Relaxed structures: Ag3Cu3Sn2

In Ag3Cu3Sn2, every Sn atom was replaced by Al or In. Each began in the structure of Ag3Cu3Sn2, and the atoms and the lattice relaxed within its symmetry.

Ag3Cu3Sn2 (Pm), relaxed in PBE (VASP):
{"group": "Pm", "cell": {"a": 5.185, "b": 4.601, "c": 5.739, "beta": 91.24}, "sites": [["Ag", "1a", 0.1582, 0, 0.2503], ["Ag", "1b", 0.8276, 0.5, 0.2476], ["Ag", "1b", 0.8618, 0.5, 0.749], ["Cu", "1a", 0.1608, 0, 0.7505], ["Cu", "1a", 0.6881, 0, 0.5026], ["Cu", "1b", 0.3152, 0.5, 0.0017], ["Sn", "1a", 0.6375, 0, 0.9852], ["Sn", "1b", 0.3509, 0.5, 0.5131]]}

Ag3Cu3Al2 (Pm), held on the lattice of Ag3Cu3Sn2, relaxed in PBE (VASP):
{"group": "Pm", "cell": {"a": 5.184, "b": 4.601, "c": 5.741, "beta": 91.18}, "sites": [["Ag", "1a", 0.1644, 0, 0.2425], ["Ag", "1b", 0.7988, 0.5, 0.2575], ["Ag", "1b", 0.8637, 0.5, 0.7586], ["Al", "1a", 0.6425, 0, 0.987], ["Al", "1b", 0.3424, 0.5, 0.5193], ["Cu", "1a", 0.2011, 0, 0.7423], ["Cu", "1a", 0.6369, 0, 0.5099], ["Cu", "1b", 0.3503, 0.5, 0.9829]]}
